Relaxed structures: Na2S

One point defect at a time was put into Na2S: S vacancy; S interstitial. The perfect cell has 48 atoms. Its lattice was held, and the atoms relaxed.

Na2S (Fm-3m), relaxed in PBE (VASP):
{"group": "Fm-3m", "cell": {"a": 6.559}, "sites": [["Na", "8c", 0.25, 0.25, 0.25], ["S", "4a", 0, 0, 0]]}

A neutral S vacancy in Na2S (Fm-3m), 48-atom cell, relaxed in PBE (VASP):
{"group": "Im-3m", "cell": {"a": 13.118}, "sites": [["Na", "16f", 0.1267, 0.1267, 0.1267], ["Na", "48k", 0.1246, 0.1246, 0.3752], ["S", "6b", 0, 0, 0.5], ["S", "24h", 0, 0.2504, 0.2504]]}

A neutral S interstitial in Na2S (Fm-3m), 48-atom cell, relaxed in PBE (VASP):
{"group": "Fmm2", "cell": {"a": 13.118, "b": 18.551, "c": 18.551}, "sites": [["Na", "8d", 0.1205, 0, 0.1334], ["Na", "8d", 0.1205, 0, 0.3768], ["Na", "8d", 0.1502, 0, 0.6063], ["Na", "8d", 0.1502, 0, 0.9039], ["Na", "16e", 0.123, 0.1285, 0.5032], ["Na", "16e", 0.1231, 0.1286, 0.007], ["Na", "16e", 0.1232, 0.128, 0.2551], ["Na", "16e", 0.1245, 0.2469, 0.8786], ["Na", "16e", 0.1245, 0.2469, 0.6316], ["Na", "16e", 0.1256, 0.1166, 0.7551], ["S", "4a", 0, 0, 0.0105], ["S", "4a", 0, 0, 0.2551], ["S", "4a", 0, 0, 0.4996], ["S", "4a", 0, 0, 0.6983], ["S", "4a", 0, 0, 0.8119], ["S", "8c", 0, 0.2452, 0.7551], ["S", "8c", 0, 0.25, 0.5051], ["S", "16e", 0.2448, 0.1264, 0.3809], ["S", "16e", 0.2449, 0.1264, 0.1293]]}
